Crystal record: SnPbCl4 (P-1)

This crystal was derived from PbCl2 (P21/m) by replacing 50% of the Pb by Sn in an ordered pattern.

Method
The geometry is from r2SCAN (our DFT code, 500 eV cutoff) under symmetry constraints. Single-point runs followed with the hybrid HSE06 (our DFT code). Values from PBEsol (our DFT code) and the machine-learned potential SevenNet-l3i5 follow a separate relaxation.

Computing times, on virtual CPUs of a shared AMD EPYC server
Method | k-points | One run
r2SCAN (our DFT code) | 4×4×4 | 1.8 min on 1 CPU
PBEsol (our DFT code) | 4×4×4 | 63 s on 1 CPU
TM (VASP) | 4×4×4 | not given
mBJ (VASP) | 4×4×4 | not given
B1WC (VASP) | 2×2×2 | not given
HSE06 (our DFT code) | 2×2×2 | 63 s on 1 CPU
SevenNet-l3i5 | n/a | under 1 s on 1 CPU
One run is the wall time to compute the 12-atom cell from scratch, at fixed geometry with those k-points, plus any analysis of its bands, orbitals and charges, which differs between methods.

Spin-orbit coupling is left out of the properties listed below, though the crystal holds Pb.

Properties
Property | r2SCAN | HSE06 | PBEsol | SevenNet-l3i5
Band gap (eV) | 3.29 | 3.80 | 2.73 | n/a
Formation energy (eV/atom) | −1.256 | n/a | −1.126 | −1.120
Volume per atom (Å³) | 29.97 | n/a | 28.38 | 31.02
Mean static permittivity | 24.8 | n/a | 25.4 | n/a
Bulk modulus (GPa) | n/a | n/a | 22 | 9
Harmonic-mean electron mass (m_e) | 0.700 | n/a | 0.606 | n/a

In r2SCAN the gap is indirect; the valence edge is mainly Cl p and Sn s; the conduction edge is mainly Pb p and Sn p.

Stability
At 0 K, r2SCAN finds no imaginary vibration at the zone centre. Its r2SCAN energy of mixing from PbCl2 and SnCl2 in the P21/m structure is +4 meV/atom.

Structure
Triclinic, P-1 (No. 2), with a = 7.106 Å, b = 7.135 Å, c = 7.902 Å, α = 72.9°, β = 72.8°, γ = 75.3°
Cl 2i (0.492, 0.224, 0.575), 2i (0.026, 0.256, 0.436), 2i (0.716, 0.493, 0.082), 2i (0.234, 0.958, 0.075)
Sn 2i (0.341, 0.592, 0.266)
Pb 2i (0.828, 0.076, 0.290)

Sn has 7 Cl at 2.66 to 3.41 Å; Pb has 7 Cl at 2.78 to 3.25 Å.